Monoclinic Rb6TlAlO6 from first principles

This crystal was modelled from Rb6GaAlO6 (Cm; itself made from K3AlO3 by substitution) by replacing Ga by Tl.

VASP relaxed the cell in PBE, with PBE PAW potentials (O, Al, Rb_sv, Tl_d), a 520 eV cutoff, Gaussian smearing of 0.02 eV. That geometry also served for the hybrid HSE06@PBE (GPAW). A copy was also relaxed with the machine-learned potential SevenNet-l3i5.

Computing times, on virtual CPUs of a shared server
Method | k-points | One run
PBE (VASP) | 4×4×4 | not given
mBJ (VASP) | 4×4×4 | not given
HSE06@PBE (GPAW) | 2×2×2 | 4.1 min on 4 CPUs
SevenNet-l3i5 | n/a | under 1 s on 1 CPU
One run is the wall time to compute the 14-atom cell from scratch, at fixed geometry with those k-points, plus any analysis of its bands, orbitals and charges, which differs between methods.

Spin-orbit coupling is left out of the properties listed below, though the crystal holds Tl.

data_Rb6TlAlO6
_symmetry_space_group_name_H-M 'Cm'
_symmetry_Int_Tables_number 8
_cell_length_a 7.465
_cell_length_b 11.902
_cell_length_c 7.145
_cell_angle_alpha 90
_cell_angle_beta 101.32
_cell_angle_gamma 90
loop_
_atom_site_label
_atom_site_fract_x
_atom_site_fract_y
_atom_site_fract_z
O1 0.2964 0.1479 0.28
O2 0.217 0.3754 0.7348
O3 0.0733 0 0.8196
O4 0.8589 0 0.1003
Al1 0.8285 0 0.8384
Tl1 0.1646 0 0.145
Rb1 0.6424 0 0.3563
Rb2 0.3763 0 0.6562
Rb3 0.0113 0.201 0.5218
Rb4 0.0032 0.2625 0.0054

Band gap (eV): PBE gives 1.37, HSE06@PBE gives 2.82
Formation energy (eV/atom): PBE gives −1.491, SevenNet-l3i5 gives −1.495
Volume per atom (Å³): PBE gives 22.23, SevenNet-l3i5 gives 22.24
Bulk modulus (GPa): SevenNet-l3i5 gives 32

In PBE the gap is direct; the valence edge is mainly O p. Local-orbital LDA in the program SIESTA disagrees on the volume per atom, giving 19.45 Å³.

At 0 K, SevenNet-l3i5 finds a vibration that is very soft or unstable.